Relaxed structures: PtS

Biaxial strain was applied to PtS in the (001) plane. Positive strain is tensile. The atoms and the rest of the lattice relaxed, so that the only stress is the imposed one.

PtS (P42/mmc), relaxed in rSCAN (VASP):
{"group": "P4_2/mmc", "cell": {"a": 3.496, "c": 6.105}, "sites": [["Pt", "2c", 0, 0.5, 0], ["S", "2e", 0, 0, 0.25]]}

PtS (P42/mmc), -1.5% biaxial strain in the (001) plane, relaxed in WC (GPAW):
{"group": "P4_2/mmc", "cell": {"a": 3.426, "c": 6.171}, "sites": [["Pt", "2c", 0, 0.5, 0], ["S", "2e", 0, 0, 0.25]]}

PtS (P42/mmc), -1.5% biaxial strain in the (001) plane, relaxed in rSCAN (VASP):
{"group": "P4_2/mmc", "cell": {"a": 3.443, "c": 6.18}, "sites": [["Pt", "2c", 0, 0.5, 0], ["S", "2e", 0, 0, 0.25]]}

PtS (P42/mmc), -1.5% biaxial strain in the (001) plane, relaxed in LDA (SIESTA):
{"group": "P4_2/mmc", "cell": {"a": 3.382, "c": 6.186}, "sites": [["Pt", "2c", 0, 0.5, 0], ["S", "2e", 0, 0, 0.25]]}

PtS (P42/mmc), -0.75% biaxial strain in the (001) plane, relaxed in r2SCAN (VASP):
{"group": "P4_2/mmc", "cell": {"a": 3.47, "c": 6.148}, "sites": [["Pt", "2c", 0, 0.5, 0], ["S", "2e", 0, 0, 0.25]]}

PtS (P42/mmc), -0.75% biaxial strain in the (001) plane, relaxed in WC (GPAW):
{"group": "P4_2/mmc", "cell": {"a": 3.452, "c": 6.131}, "sites": [["Pt", "2c", 0, 0.5, 0], ["S", "2e", 0, 0, 0.25]]}

PtS (P42/mmc), -0.75% biaxial strain in the (001) plane, relaxed in rSCAN (VASP):
{"group": "P4_2/mmc", "cell": {"a": 3.47, "c": 6.142}, "sites": [["Pt", "2c", 0, 0.5, 0], ["S", "2e", 0, 0, 0.25]]}

PtS (P42/mmc), -0.75% biaxial strain in the (001) plane, relaxed in LDA (SIESTA):
{"group": "P4_2/mmc", "cell": {"a": 3.408, "c": 6.146}, "sites": [["Pt", "2c", 0, 0.5, 0], ["S", "2e", 0, 0, 0.25]]}

PtS (P42/mmc), +0.75% biaxial strain in the (001) plane, relaxed in r2SCAN (VASP):
{"group": "P4_2/mmc", "cell": {"a": 3.523, "c": 6.075}, "sites": [["Pt", "2c", 0, 0.5, 0], ["S", "2e", 0, 0, 0.25]]}

PtS (P42/mmc), +0.75% biaxial strain in the (001) plane, relaxed in WC (GPAW):
{"group": "P4_2/mmc", "cell": {"a": 3.504, "c": 6.053}, "sites": [["Pt", "2c", 0, 0.5, 0], ["S", "2e", 0, 0, 0.25]]}

PtS (P42/mmc), +0.75% biaxial strain in the (001) plane, relaxed in rSCAN (VASP):
{"group": "P4_2/mmc", "cell": {"a": 3.522, "c": 6.069}, "sites": [["Pt", "2c", 0, 0.5, 0], ["S", "2e", 0, 0, 0.25]]}

PtS (P42/mmc), +0.75% biaxial strain in the (001) plane, relaxed in LDA (SIESTA):
{"group": "P4_2/mmc", "cell": {"a": 3.46, "c": 6.067}, "sites": [["Pt", "2c", 0, 0.5, 0], ["S", "2e", 0, 0, 0.25]]}

PtS (P42/mmc), +1.5% biaxial strain in the (001) plane, relaxed in r2SCAN (VASP):
{"group": "P4_2/mmc", "cell": {"a": 3.549, "c": 6.04}, "sites": [["Pt", "2c", 0, 0.5, 0], ["S", "2e", 0, 0, 0.25]]}

PtS (P42/mmc), +1.5% biaxial strain in the (001) plane, relaxed in WC (GPAW):
{"group": "P4_2/mmc", "cell": {"a": 3.53, "c": 6.016}, "sites": [["Pt", "2c", 0, 0.5, 0], ["S", "2e", 0, 0, 0.25]]}

PtS (P42/mmc), +1.5% biaxial strain in the (001) plane, relaxed in rSCAN (VASP):
{"group": "P4_2/mmc", "cell": {"a": 3.548, "c": 6.034}, "sites": [["Pt", "2c", 0, 0.5, 0], ["S", "2e", 0, 0, 0.25]]}

PtS (P42/mmc), +1.5% biaxial strain in the (001) plane, relaxed in LDA (SIESTA):
{"group": "P4_2/mmc", "cell": {"a": 3.485, "c": 6.029}, "sites": [["Pt", "2c", 0, 0.5, 0], ["S", "2e", 0, 0, 0.25]]}

PtS (P42/mmc), +1.5% biaxial strain in the (001) plane, other dimensions held, relaxed in r2SCAN (VASP):
{"group": "P4_2/mmc", "cell": {"a": 3.549, "c": 6.111}, "sites": [["Pt", "2c", 0, 0.5, 0], ["S", "2e", 0, 0, 0.25]]}

PtS (P42/mmc), +1.5% biaxial strain in the (001) plane, other dimensions held, relaxed in WC (GPAW):
{"group": "P4_2/mmc", "cell": {"a": 3.53, "c": 6.092}, "sites": [["Pt", "2c", 0, 0.5, 0], ["S", "2e", 0, 0, 0.25]]}

PtS (P42/mmc), +1.5% biaxial strain in the (001) plane, other dimensions held, relaxed in rSCAN (VASP):
{"group": "P4_2/mmc", "cell": {"a": 3.548, "c": 6.106}, "sites": [["Pt", "2c", 0, 0.5, 0], ["S", "2e", 0, 0, 0.25]]}

PtS (P42/mmc), +1.5% biaxial strain in the (001) plane, other dimensions held, relaxed in LDA (SIESTA):
{"group": "P4_2/mmc", "cell": {"a": 3.485, "c": 6.106}, "sites": [["Pt", "2c", 0, 0.5, 0], ["S", "2e", 0, 0, 0.25]]}
